Relaxed structures: Sc8P3S4

One point defect at a time was put into Sc8P3S4: P vacancy (site 2 of 2); S vacancy (site 3 of 3); Sc vacancy (next to 3 P and 3 S). The perfect cell has 30 atoms. Its lattice was held, and the atoms relaxed.

A neutral P vacancy (site 2 of 2) in Sc8P3S4 (C2/m), 30-atom cell, relaxed in r2SCAN:
29
Lattice="0.0108 -5.2182 5.2235 0.0108 5.2182 5.2235 -10.4237 0 -0.0054" pbc="T T T"
Sc -7.868 0.009 0.035
S -5.212 0 -0.003
P 0 0 0
Sc -7.809 -2.566 2.61
P -5.206 -2.609 2.609
P 0.005 -2.609 2.612
S -7.834 0.024 2.61
Sc -5.239 -0.002 2.627
Sc -0.014 -0.043 2.603
P -5.206 2.609 2.609
Sc -2.635 2.6 2.609
S -7.821 -2.599 5.241
Sc -5.203 -2.574 5.215
S -2.583 -2.62 5.241
Sc 0.009 -2.633 5.175
Sc -7.804 0.009 5.186
P -5.201 0 5.221
S 0.011 0 5.224
S -7.819 2.62 5.201
Sc -5.2 2.574 5.227
S -2.581 2.599 5.201
Sc -2.598 -0.009 5.255
Sc -10.411 2.633 5.267
Sc -7.767 -2.6 7.833
Sc -10.388 0.043 7.838
Sc -5.163 0.002 7.815
S -2.568 -0.024 7.832
Sc -2.593 2.566 7.832
Sc -2.534 -0.009 10.407

A neutral P vacancy (site 2 of 2) in Sc8P3S4 (C2/m), 30-atom cell, relaxed in PBEsol:
29
Lattice="0.0088 -5.1571 5.1616 0.0088 5.1571 5.1616 -10.306 0 -0.0017" pbc="T T T"
Sc -7.769 0.011 0.049
S -5.153 0 -0.001
P 0 0 0
P -5.149 -2.579 2.58
P 0.004 -2.579 2.581
Sc -7.72 -2.532 2.581
S -7.742 0.021 2.581
Sc -5.183 -0.002 2.59
Sc -0.003 -0.035 2.579
Sc -7.694 2.577 2.58
P -5.149 2.579 2.58
Sc 0.007 -2.594 5.113
Sc -7.724 0.012 5.113
S -7.732 2.591 5.142
S -2.554 2.566 5.141
S -7.734 -2.566 5.181
Sc -5.146 -2.553 5.155
S -2.557 -2.591 5.18
P -5.144 0 5.161
Sc -2.564 -0.012 5.209
S 0.009 0 5.162
Sc -10.295 2.594 5.209
Sc -5.143 2.553 5.167
Sc -2.594 -2.577 7.741
Sc -10.286 0.035 7.742
Sc -5.106 0.002 7.731
S -2.546 -0.021 7.741
Sc -2.569 2.532 7.741
Sc -2.52 -0.011 10.272

A neutral S vacancy (site 3 of 3) in Sc8P3S4 (C2/m), 30-atom cell, relaxed in r2SCAN:
29
Lattice="0.0108 -5.2182 5.2235 0.0108 5.2182 5.2235 -10.4237 0 -0.0054" pbc="T T T"
S -5.213 0 0.002
P -10.406 -2.604 2.615
P -5.223 -2.615 2.624
Sc -10.382 0.005 2.582
S -7.812 0 2.608
Sc -5.243 -0.005 2.633
Sc -7.81 2.604 2.641
P -10.391 -5.201 5.214
Sc -5.171 -2.592 5.224
S -2.595 -2.609 5.222
Sc -0.02 -2.626 5.22
S -10.411 0 5.214
Sc -7.801 0.031 5.203
P -5.222 -0.017 5.225
S -7.807 2.609 5.219
Sc -5.186 2.571 5.224
S -2.595 2.609 5.222
Sc -0.004 2.647 5.22
Sc -7.812 5.187 5.236
Sc -2.626 0.01 5.26
P -10.391 -2.603 7.815
P -5.208 -2.614 7.824
Sc -2.588 -2.582 7.844
Sc -10.395 0.005 7.846
Sc -5.208 -0.005 7.817
S -2.59 0 7.834
Sc -7.804 2.614 7.798
Sc -2.592 2.582 7.824
Sc -2.554 -0.01 10.408

A neutral S vacancy (site 3 of 3) in Sc8P3S4 (C2/m), 30-atom cell, relaxed in PBEsol:
29
Lattice="0.0088 -5.1571 5.1616 0.0088 5.1571 5.1616 -10.306 0 -0.0017" pbc="T T T"
S -5.156 0.002 0.002
P -10.289 -2.575 2.588
P -5.165 -2.584 2.595
Sc -10.259 0.004 2.563
S -7.725 0 2.58
Sc -5.191 -0.004 2.596
Sc -7.723 2.571 2.617
Sc -7.721 0.035 5.14
P -10.277 -5.14 5.156
Sc -5.096 -2.569 5.164
S -2.568 -2.579 5.161
Sc -0.04 -2.588 5.158
S -10.294 -0.002 5.157
P -5.165 -0.017 5.165
Sc -2.588 0.011 5.204
S -7.721 2.579 5.16
Sc -5.126 2.552 5.164
S -2.568 2.579 5.161
Sc -0.01 2.605 5.158
Sc -7.721 5.123 5.181
P -10.276 -2.573 7.726
P -5.152 -2.582 7.733
Sc -5.139 -0.004 7.733
S -2.563 0 7.742
Sc -2.565 2.547 7.73
Sc -7.719 2.586 7.704
Sc -2.561 -2.547 7.754
Sc 0.012 0.004 7.751
Sc -2.538 -0.011 10.28

A neutral Sc vacancy (next to 3 P and 3 S) in Sc8P3S4 (C2/m), 30-atom cell, relaxed in r2SCAN:
29
Lattice="0.0108 -5.2182 5.2235 0.0108 5.2182 5.2235 -10.4237 0 -0.0054" pbc="T T T"
P 0 0 0
P -10.417 -2.612 2.611
Sc -10.411 -0.003 2.588
S -7.81 -0.002 2.607
Sc -5.209 -0.003 2.632
Sc -7.777 2.588 2.628
P -5.208 2.609 2.622
Sc -2.639 2.627 2.635
S -5.201 -5.194 5.221
S -7.814 -2.61 5.218
Sc -5.201 -2.576 5.221
S -2.588 -2.61 5.223
Sc 0.011 -2.646 5.224
Sc -7.743 0.025 5.19
P -5.201 0.04 5.221
S 0.011 -0.005 5.224
S -7.82 2.604 5.218
S -2.582 2.604 5.224
Sc 0.011 2.638 5.224
Sc -7.797 5.185 5.249
Sc -2.605 5.185 5.193
Sc -2.659 0.025 5.252
P 0.015 -2.612 7.83
Sc -5.193 -0.003 7.81
S -2.592 -0.002 7.835
Sc -7.763 2.627 7.807
P -5.194 2.609 7.82
Sc -2.625 2.588 7.814
Sc 0.009 -0.003 7.853

A neutral Sc vacancy (next to 3 P and 3 S) in Sc8P3S4 (C2/m), 30-atom cell, relaxed in PBEsol:
29
Lattice="0.0088 -5.1571 5.1616 0.0088 5.1571 5.1616 -10.306 0 -0.0017" pbc="T T T"
Sc -7.717 -0.029 0.032
Sc -7.693 -2.558 2.56
P 0.005 -2.582 2.584
Sc -10.287 -0.003 2.568
S -7.722 -0.003 2.579
Sc -5.152 -0.004 2.596
Sc -7.696 2.554 2.595
P -5.15 2.577 2.618
Sc -2.604 2.599 2.6
P 0.003 2.575 2.577
Sc -7.67 0.019 5.128
S -5.144 -5.148 5.161
S -7.724 -2.581 5.159
S -2.565 -2.581 5.162
Sc 0.009 -2.605 5.162
Sc -5.144 -2.545 5.161
Sc -2.618 0.019 5.193
S 0.009 -0.004 5.162
P -5.144 0.069 5.161
S -7.712 2.574 5.159
S -2.576 2.574 5.163
Sc 0.009 2.597 5.162
P 0.009 5.155 5.162
Sc -5.136 -0.004 7.726
S -2.566 -0.003 7.743
P -5.138 2.577 7.704
Sc -2.592 2.554 7.726
Sc -0.001 -0.003 7.754
Sc -2.571 -0.029 10.29
